Computed properties of LaCrRh6 (P4/mmm)

LaCrRh6 was modelled from YCrPt6 (P4/mmm) by replacing Pt by Rh, then replacing Y by La.

We optimised the atoms and lattice with plane-wave r2SCAN in our DFT code, keeping the symmetry. For comparison we relaxed it with the hybrid HSE06 (our DFT code) and PBEsol (our DFT code).

Computing times, on virtual CPUs of a shared AMD EPYC server
Method | k-points | One run
r2SCAN (our DFT code) | 10×10×5 | 64 s on 1 CPU
PBEsol (our DFT code) | 10×10×5 | 40 s on 1 CPU
SCAN (VASP) | 10×10×5 | not given
MS0 (VASP) | 10×10×5 | not given
HSE06 (our DFT code) | 8×8×4 | 89 s on 6 CPUs
One run is the wall time to compute the 8-atom cell from scratch, at fixed geometry with those k-points, plus any analysis of its bands, orbitals and charges, which differs between methods.

The properties listed below are for a state with no moment on Cr. HSE06 tends to make a metal's bands too wide and its moments too large, so a GGA is often nearer to measurement. The density of states is a broadened average over interpolated bands, and can be 20% or more from the value at the Fermi level itself.

The crystal is tetragonal (P4/mmm). Its primitive cell in extended XYZ format, in Å:
8
Lattice="3.9149 0 0 0 3.9149 0 0 0 7.9828" pbc="T T T"
Cr 0 0 3.991
La 0 0 0
Rh 1.957 1.957 0
Rh 1.957 1.957 3.991
Rh 0 1.957 2.277
Rh 0 1.957 5.706
Rh 1.957 0 2.277
Rh 1.957 0 5.706

Property | Method and value
Formation energy (eV/atom) | r2SCAN gives −0.162, HSE06 gives −0.107, PBEsol gives −0.177
Volume per atom (Å³) | r2SCAN gives 15.29, HSE06 gives 15.05, PBEsol gives 14.93
Bulk modulus (GPa) | r2SCAN gives 185, HSE06 gives 193, PBEsol gives 199
Density of states at E_F (states/eV per atom) | r2SCAN gives 0.90, HSE06 gives 0.64, PBEsol gives 0.94
Shear modulus (GPa) | r2SCAN gives 79, HSE06 gives 88, PBEsol gives 89
Debye temperature from elasticity (K) | r2SCAN gives 361, HSE06 gives 379, PBEsol gives 380

It has no band gap in r2SCAN, and the states at the Fermi level are mainly Rh d and Cr d. It has none in HSE06 either.

At 0 K, PBEsol finds no imaginary vibration at the zone centre.